Relaxed structures: CdZnSSe

In CdZnSSe, every Zn atom was replaced by Be, Mg or Hg. Each began in the structure of CdZnSSe, and the atoms and the lattice relaxed within its symmetry.

CdBeSSe (P3m1), relaxed in PBE (VASP):
{"group": "P3m1", "cell": {"a": 3.879, "c": 13.193}, "sites": [["Be", "1c", "2/3", "1/3", 0.0002], ["Be", "1c", "2/3", "1/3", 0.4953], ["Cd", "1a", 0, 0, 0.2522], ["Cd", "1a", 0, 0, 0.7327], ["S", "1a", 0, 0, 0.542], ["S", "1c", "2/3", "1/3", 0.3385], ["Se", "1a", 0, 0, 0.0524], ["Se", "1c", "2/3", "1/3", 0.8328]]}

CdMgSSe (P3m1), relaxed in PBE (VASP):
{"group": "P3m1", "cell": {"a": 4.219, "c": 13.7}, "sites": [["Cd", "1a", 0, 0, 0.2596], ["Cd", "1a", 0, 0, 0.737], ["Mg", "1c", "2/3", "1/3", 0.0022], ["Mg", "1c", "2/3", "1/3", 0.5009], ["S", "1a", 0, 0, 0.5498], ["S", "1c", "2/3", "1/3", 0.3209], ["Se", "1a", 0, 0, 0.0635], ["Se", "1c", "2/3", "1/3", 0.8122]]}

CdHgSSe (P3m1), relaxed in PBE (VASP):
{"group": "P3m1", "cell": {"a": 4.317, "c": 14.091}, "sites": [["Cd", "1a", 0, 0, 0.2609], ["Cd", "1a", 0, 0, 0.74], ["Hg", "1c", "2/3", "1/3", 0.4996], ["Hg", "1c", "2/3", "1/3", 0.9985], ["S", "1a", 0, 0, 0.557], ["S", "1c", "2/3", "1/3", 0.3143], ["Se", "1a", 0, 0, 0.069], ["Se", "1c", "2/3", "1/3", 0.8068]]}
